La3Ag2Al7 (R-3m)

This crystal was built from Ca3Ag2Al7 (R-3m) by replacing Ca by La.

Method
We optimised the atoms and lattice with plane-wave r2SCAN in VASP, keeping the symmetry. We then ran the hybrid HSE06 (VASP) on the result. For comparison we relaxed it with PBEsol (GPAW) and the machine-learned potential PET-OMAD-S.

Computing times, on virtual CPUs of a shared Intel Xeon server
Method | k-points | One run
r2SCAN (VASP) | 7×7×7 | not given
r2SCAN (GPAW) | 7×7×7 | 21 min on 8 CPUs
PBEsol (GPAW) | 7×7×7 | 15 min on 8 CPUs
r2SCAN-L (VASP) | 7×7×7 | not given
r2SCAN+rVV10 (VASP) | 7×7×7 | not given
HSE06 (VASP) | 6×6×6 | not given
PET-OMAD-S | n/a | under 1 s on 1 CPU
One run is the wall time to compute the 12-atom cell from scratch, at fixed geometry with those k-points, plus any analysis of its bands, orbitals and charges, which differs between methods. HSE06 (VASP) takes its exact exchange from every second k-point along each axis.

HSE06 tends to make a metal's bands too wide and its moments too large, so a GGA is often nearer to measurement. The density of states is a broadened average over interpolated bands, and can be 20% or more from the value at the Fermi level itself.

Structure
The crystal is trigonal (R-3m). Its primitive cell in fractional coordinates:
a, b, c = 5.701, 5.701, 9.58 Å; α, β, γ = 107.31°, 90°, 120°
Al 0.5 0 0.5
Al 0.926 0.3412 0.7565
Al 0.074 0.6588 0.2435
Al 0.4152 0.8304 0.7565
Al 0.5848 0.1696 0.2435
Al 0.4152 0.3412 0.7565
Al 0.5848 0.6588 0.2435
La 0 0 0
La 0.8577 0.7153 0.573
La 0.1423 0.2847 0.427
Ag 0.6638 0.3277 0.9915
Ag 0.3362 0.6723 0.0085

Properties
Property | r2SCAN | HSE06 | PBEsol | PET-OMAD-S
Formation energy (eV/atom) | −0.505 | n/a | −0.478 | −0.412
Volume per atom (Å³) | 21.11 | n/a | 20.68 | 20.49
Bulk modulus (GPa) | n/a | n/a | n/a | 70
Density of states within 0.4 eV of E_F (states/eV per atom) | 0.39 | 0.33 | 0.43 | n/a

It has no band gap in r2SCAN. It has none in HSE06 either.

Stability
At 0 K, PET-OMAD-S finds no imaginary vibration in a supercell of 48 atoms.